Computed properties of KNbO2 (R3m)

This crystal was modelled from LiNbO2 (R3m) by replacing Li by K.

The geometry is from r2SCAN (VASP, 520 eV cutoff) under symmetry constraints. Single-point runs followed with the hybrid HSE06 (Quantum ESPRESSO).

Computing times, on virtual CPUs of a shared Intel Xeon server
Method | k-points | One run
r2SCAN (VASP) | 12×12×12 | not given
MS2 (GPAW) | 12×12×12 | 15 min on 4 CPUs
M06-SX (VASP) | 7×7×7 | not given
HSE06 (Quantum ESPRESSO) | 7×7×7 | not given
RPA@r2SCAN (VASP) | n/a | not given
One run is the wall time to compute the 4-atom cell from scratch, at fixed geometry with those k-points, plus any analysis of its bands, orbitals and charges, which differs between methods. The RPA's time for a cell covers about twenty starts of its program, on the primitive cell and several k-meshes, which count as one run.

The HSE06 k-mesh misses a band edge, which was reached by a step of 0.28 eV along the r2SCAN bands. For the thermal conductivity, force constants were fitted to randomly displaced supercells, with k-meshes of their own, for the phonons' Boltzmann equation with three-phonon, four-phonon and isotope scattering. The crystal is perfect, ordered and at its 0 K volume, and conduction and scattering by electrons are left out. With r2SCAN or PBEsol, half of about 90 measured crystals came within a fifth and nine in ten within a factor of 2, not counting the softest and most anharmonic, for which no value is given. Where no program gave Born charges under r2SCAN, PBEsol's were used, which in eleven tests changed a value by up to 4%. A learned potential lacks long-range dipole forces, and is typically 10 to 25% from DFT.

Property | Method and value
Band gap (eV) | r2SCAN gives 1.54, HSE06 gives 2.03
Formation energy (eV/atom) | r2SCAN gives −2.343
Volume per atom (Å³) | r2SCAN gives 12.72
Mean lattice thermal conductivity at 300 K (W/(m K)) | r2SCAN gives 27.5

In r2SCAN the gap is indirect; the valence edge is mainly Nb d and O p; the conduction edge is mainly Nb d.

At 0 K, r2SCAN finds no imaginary vibration at the zone centre. The RPA's numerical error is about 5 meV per atom in a crystal with a clear gap and 15 in one without, or at times three times that, so it doesn't resolve smaller differences. In RPA@r2SCAN (VASP), at the r2SCAN geometry, this crystal's formation energy from the elements is −2.258 eV/atom.

The crystal is trigonal (R3m). Its primitive cell in POSCAR format:
KNbO2
1.0
-1.5021 2.6017 0
1.5021 2.6017 0
1.5021 -0.8672 -6.5109
K O Nb
1 2 1
Direct
0.004 0.998 0.006
0.8766 0.5617 0.3149
0.1403 0.4299 0.7104
0.3419 0.829 0.5129